Crystal record: NbFe2In (Fm-3m)

The starting structure is a calculated one from the Alexandria database (agm002149713).

Method
r2SCAN: meta-GGA DFT (our DFT code), gave the structure
HSE06: hybrid DFT (our DFT code), at the r2SCAN geometry
PBEsol: plane-wave DFT (our DFT code), relaxed for itself
PET-OMat-S: machine-learned potential, relaxed for itself

Computing times, on virtual CPUs of a shared AMD EPYC server
Method | k-points | One run
r2SCAN (our DFT code) | 12×12×12 | 26 s on 1 CPU
r2SCAN (VASP) | 12×12×12 | not given
PBEsol (our DFT code) | 12×12×12 | 19 s on 1 CPU
MS-PBEl (VASP) | 12×12×12 | not given
r2SCAN+SOC (VASP) | 12×12×12 | not given
r2SCAN (our DFT code, second run) | 12×12×12 | 13 s on 1 CPU
HSE06 (our DFT code) | 7×7×7 | 28 s on 2 CPUs
HISS (our DFT code) | 7×7×7 | 29 s on 2 CPUs
PET-OMat-S | n/a | under 1 s on 1 CPU
PBEsol+DMFT (w2dynamics) | 10×10×10 | not given
One run is the wall time to compute the 4-atom cell from scratch, at fixed geometry with those k-points, plus any analysis of its bands, orbitals and charges, which differs between methods. DMFT's k-points and times are for primitive cells, which can have fewer atoms, and one run covers its bands and all the iterations of its loop.

The properties listed below are for a state with no moment on Fe. The density of states is a broadened average over interpolated bands, and can be 20% or more from the value at the Fermi level itself. A review of the runs doubts the band gap and formation energy from r2SCAN (our DFT code), r2SCAN+SOC (VASP), r2SCAN (our DFT code, second run), HSE06 (our DFT code) and HISS (our DFT code), as a missing or small moment may come from starting with too little spin, or none.

Properties
Property | Method and value
Band gap (eV) | r2SCAN gives 0.26, HSE06 gives 1.38, PBEsol gives 0.00
Formation energy (eV/atom) | r2SCAN gives 0.198, PBEsol gives −0.037, PET-OMat-S gives 0.043
Volume per atom (Å³) | r2SCAN gives 14.10, PBEsol gives 13.86, PET-OMat-S gives 14.48
Bulk modulus (GPa) | PBEsol gives 213, PET-OMat-S gives 180
Density of states at E_F (states/eV per atom) | PBEsol gives 0.34
Shear modulus (GPa) | PBEsol gives 104, PET-OMat-S gives 93
Debye temperature from elasticity (K) | PBEsol gives 457, PET-OMat-S gives 433

The r2SCAN gap is so narrow that the bands may be crossed or inverted. The hybrid HISS in our DFT code disagrees on the band gap, giving 1.84 eV. Dynamical mean-field theory (PBEsol+DMFT in w2dynamics; U = 6.6 eV and J = 0.82 eV on Fe d; U = 3 eV and J = 0.48 eV on Nb d) describes the paramagnet at 600 K. Such results depend on U and J. The paramagnet is a Fermi liquid. It has a mass enhancement of 1.7 and no large unscreened d moment.

Stability
At 0 K, PBEsol finds no imaginary vibration at the zone centre. In r2SCAN it is unstable against its elements.

Structure
data_NbFe2In
_symmetry_space_group_name_H-M 'Fm-3m'
_symmetry_Int_Tables_number 225
_cell_length_a 6.088
_cell_length_b 6.088
_cell_length_c 6.088
_cell_angle_alpha 90
_cell_angle_beta 90
_cell_angle_gamma 90
loop_
_atom_site_label
_atom_site_fract_x
_atom_site_fract_y
_atom_site_fract_z
Fe1 0.25 0.25 0.25
Nb1 0 0 0
In1 0 0 0.5